Relaxed structures: TiIrCuAl

Films of TiIrCuAl with (110) faces were cut to different thicknesses. Each has the bulk's composition, and bare surfaces. The in-plane lattice was held at the bulk's, and all atoms relaxed.

TiIrCuAl (F-43m), relaxed in r2SCAN+D3(BJ)-ATM:
{"group": "F-43m", "cell": {"a": 6.044}, "sites": [["Al", "4b", 0, 0, 0.5], ["Cu", "4d", 0.25, 0.25, 0.75], ["Ir", "4c", 0.25, 0.25, 0.25], ["Ti", "4a", 0, 0, 0]]}

The (110) surface of TiIrCuAl (F-43m), 4.3 Å film, relaxed in r2SCAN:
8
Lattice="6.061 0 0 0 4.2858 0 0 0 15.1346" pbc="T T F"
Ti 3.12 2.143 6.421
Cu 1.432 0 6.525
Al 5.982 2.143 6.507
Ir 4.619 0 6.776
Ir 1.588 2.143 8.358
Al 2.951 0 8.628
Cu 4.463 2.143 8.61
Ti 0.089 0 8.714

The (110) surface of TiIrCuAl (F-43m), 4.3 Å film, relaxed in PBEsol:
8
Lattice="6.0376 0 0 0 4.2692 0 0 0 15.1346" pbc="T T F"
Ti 3.107 2.135 6.424
Cu 1.432 0 6.545
Al 5.963 2.135 6.485
Ir 4.592 0 6.779
Ir 1.573 2.135 8.356
Al 2.944 0 8.65
Cu 4.451 2.135 8.589
Ti 0.088 0 8.71

The (110) surface of TiIrCuAl (F-43m), 4.3 Å film, relaxed in r2SCAN+D3(BJ)-ATM:
8
Lattice="6.0442 0 0 0 4.2739 0 0 0 15.1346" pbc="T T F"
Ti 3.106 2.137 6.418
Cu 1.43 0 6.529
Al 5.97 2.137 6.502
Ir 4.605 0 6.77
Ir 1.583 2.137 8.364
Al 2.948 0 8.633
Cu 4.452 2.137 8.605
Ti 0.084 0 8.717

The (110) surface of TiIrCuAl (F-43m), 6.4 Å film, relaxed in r2SCAN:
12
Lattice="6.061 0 0 0 4.2858 0 0 0 17.2692" pbc="T T F"
Ti 3.066 2.143 6.466
Al 5.999 2.143 6.503
Cu 1.477 0 6.569
Ir 4.572 0 6.645
Al 3.05 0 8.635
Ti 6.058 0 8.635
Ir 1.608 2.143 8.635
Cu 4.513 2.143 8.635
Ir 4.572 0 10.624
Cu 1.477 0 10.7
Ti 3.066 2.143 10.804
Al 5.999 2.143 10.767

The (110) surface of TiIrCuAl (F-43m), 6.4 Å film, relaxed in PBEsol:
12
Lattice="6.0376 0 0 0 4.2692 0 0 0 17.2692" pbc="T T F"
Ti 3.053 2.135 6.481
Al 5.982 2.135 6.498
Cu 1.472 0 6.58
Ir 4.552 0 6.65
Al 3.035 0 8.635
Ti 6.031 0 8.635
Ir 1.594 2.135 8.635
Cu 4.502 2.135 8.635
Ir 4.552 0 10.619
Cu 1.472 0 10.689
Ti 3.053 2.135 10.789
Al 5.982 2.135 10.771

The (110) surface of TiIrCuAl (F-43m), 6.4 Å film, relaxed in r2SCAN+D3(BJ)-ATM:
12
Lattice="6.0442 0 0 0 4.2739 0 0 0 17.2692" pbc="T T F"
Ti 3.056 2.137 6.466
Al 5.985 2.137 6.503
Cu 1.474 0 6.575
Ir 4.558 0 6.645
Al 3.042 0 8.635
Ti 6.04 0 8.635
Ir 1.6 2.137 8.635
Cu 4.501 2.137 8.635
Ir 4.558 0 10.624
Cu 1.474 0 10.694
Ti 3.056 2.137 10.804
Al 5.985 2.137 10.766

The (110) surface of TiIrCuAl (F-43m), 8.5 Å film, relaxed in r2SCAN:
16
Lattice="6.061 0 0 0 4.2858 0 0 0 19.4038" pbc="T T F"
Ti 3.096 2.143 6.448
Al 5.997 2.143 6.483
Cu 1.484 0 6.605
Ir 4.57 0 6.657
Al 3.043 0 8.641
Ir 1.536 2.143 8.583
Ti 6.038 0 8.653
Cu 4.54 2.143 8.652
Cu 1.51 0 10.752
Ir 4.567 0 10.821
Al 0.012 2.143 10.763
Ti 3.008 2.143 10.751
Ir 1.54 2.143 12.747
Cu 4.515 2.143 12.798
Al 2.967 0 12.921
Ti 0.066 0 12.956

The (110) surface of TiIrCuAl (F-43m), 8.5 Å film, relaxed in PBEsol:
16
Lattice="6.0376 0 0 0 4.2692 0 0 0 19.4038" pbc="T T F"
Ti 3.085 2.135 6.462
Al 5.978 2.135 6.483
Cu 1.482 0 6.625
Ir 4.551 0 6.669
Ir 1.528 2.135 8.586
Cu 4.521 2.135 8.646
Al 3.029 0 8.654
Ti 6.015 0 8.659
Al 0.01 2.135 10.749
Ti 2.996 2.135 10.745
Cu 1.502 0 10.758
Ir 4.547 0 10.818
Ir 1.532 2.135 12.735
Cu 4.5 2.135 12.779
Ti 0.066 0 12.942
Al 2.959 0 12.921

The (110) surface of TiIrCuAl (F-43m), 8.5 Å film, relaxed in r2SCAN+D3(BJ)-ATM:
16
Lattice="6.0442 0 0 0 4.2739 0 0 0 19.4038" pbc="T T F"
Ti 3.086 2.137 6.452
Al 5.983 2.137 6.487
Cu 1.48 0 6.611
Ir 4.558 0 6.659
Al 3.034 0 8.644
Ir 1.532 2.137 8.587
Ti 6.021 0 8.656
Cu 4.527 2.137 8.656
Cu 1.505 0 10.748
Ti 2.999 2.137 10.748
Ir 4.554 0 10.817
Al 0.012 2.137 10.76
Ir 1.536 2.137 12.745
Cu 4.502 2.137 12.792
Al 2.961 0 12.917
Ti 0.064 0 12.952

The (110) surface of TiIrCuAl (F-43m), 10.7 Å film, relaxed in r2SCAN:
20
Lattice="6.061 0 0 0 4.2858 0 0 0 21.5384" pbc="T T F"
Ti 3.096 2.143 6.439
Al 6.002 2.143 6.494
Cu 1.481 0 6.582
Ir 4.576 0 6.651
Al 3.035 0 8.623
Ti 6.058 0 8.642
Ir 1.557 2.143 8.582
Cu 4.527 2.143 8.683
Cu 1.518 0 10.769
Ir 4.523 0 10.769
Al 0.013 2.143 10.769
Ti 2.983 2.143 10.769
Al 3.035 0 12.916
Ti 6.058 0 12.897
Cu 4.527 2.143 12.856
Ir 1.557 2.143 12.957
Ir 4.576 0 14.887
Cu 1.481 0 14.956
Al 6.002 2.143 15.044
Ti 3.096 2.143 15.1

The (110) surface of TiIrCuAl (F-43m), 10.7 Å film, relaxed in PBEsol:
20
Lattice="6.0376 0 0 0 4.2692 0 0 0 21.5384" pbc="T T F"
Ti 3.084 2.135 6.46
Al 5.982 2.135 6.5
Cu 1.48 0 6.601
Ir 4.554 0 6.666
Al 3.021 0 8.639
Ti 6.035 0 8.647
Ir 1.548 2.135 8.591
Cu 4.513 2.135 8.686
Cu 1.506 0 10.769
Ir 4.507 0 10.769
Al 0.013 2.135 10.769
Ti 2.971 2.135 10.769
Al 3.021 0 12.9
Ti 6.035 0 12.892
Ir 1.548 2.135 12.948
Cu 4.513 2.135 12.852
Cu 1.48 0 14.937
Ir 4.554 0 14.872
Al 5.982 2.135 15.039
Ti 3.084 2.135 15.078

The (110) surface of TiIrCuAl (F-43m), 10.7 Å film, relaxed in r2SCAN+D3(BJ)-ATM:
20
Lattice="6.0442 0 0 0 4.2739 0 0 0 21.5384" pbc="T T F"
Ti 3.086 2.137 6.445
Al 5.987 2.137 6.5
Cu 1.478 0 6.591
Ir 4.563 0 6.657
Al 3.027 0 8.629
Ti 6.041 0 8.648
Ir 1.551 2.137 8.589
Cu 4.515 2.137 8.688
Cu 1.515 0 10.769
Ir 4.51 0 10.769
Al 0.013 2.137 10.769
Ti 2.975 2.137 10.769
Al 3.027 0 12.91
Ti 6.041 0 12.891
Ir 1.551 2.137 12.949
Cu 4.515 2.137 12.851
Cu 1.478 0 14.947
Ir 4.563 0 14.882
Al 5.987 2.137 15.038
Ti 3.086 2.137 15.093
